Relaxed structures: CdSnP2

In CdSnP2, a fraction x of the Cd atoms was replaced by Be. Every composition used one cell of 8 atoms with 2 of these sites, and the atoms and the lattice relaxed.

CdSnP2 (I-42d), relaxed in RPBE (VASP):
{"group": "I-42d", "cell": {"a": 6.049, "c": 11.83}, "sites": [["Cd", "4a", 0, 0, 0], ["P", "8d", 0.2413, 0.25, 0.625], ["Sn", "4b", 0, 0, 0.5]]}

BeCdSn2P4 (I-4), relaxed in RPBE (VASP):
{"group": "I-4", "cell": {"a": 5.723, "c": 11.53}, "sites": [["Be", "2c", 0, 0.5, 0.25], ["Cd", "2a", 0, 0, 0], ["P", "8g", 0.222, 0.7271, 0.3638], ["Sn", "2b", 0, 0, 0.5], ["Sn", "2d", 0, 0.5, 0.75]]}

BeCdSn2P4 (I-4), relaxed in r2SCAN+D3(BJ) (our DFT code):
{"group": "I-4", "cell": {"a": 5.607, "c": 11.295}, "sites": [["Be", "2c", 0, 0.5, 0.25], ["Cd", "2a", 0, 0, 0], ["P", "8g", 0.2229, 0.7271, 0.3641], ["Sn", "2b", 0, 0, 0.5], ["Sn", "2d", 0, 0.5, 0.75]]}

BeSnP2 (I-42d), relaxed in PBE (our DFT code):
{"group": "I-42d", "cell": {"a": 5.429, "c": 10.922}, "sites": [["Be", "4a", 0, 0, 0], ["P", "8d", 0.1951, 0.25, 0.125], ["Sn", "4b", 0, 0, 0.5]]}

BeSnP2 (I-42d), relaxed in r2SCAN+D3(BJ) (our DFT code):
{"group": "I-42d", "cell": {"a": 5.38, "c": 10.814}, "sites": [["Be", "4a", 0, 0, 0], ["P", "8d", 0.1977, 0.25, 0.125], ["Sn", "4b", 0, 0, 0.5]]}
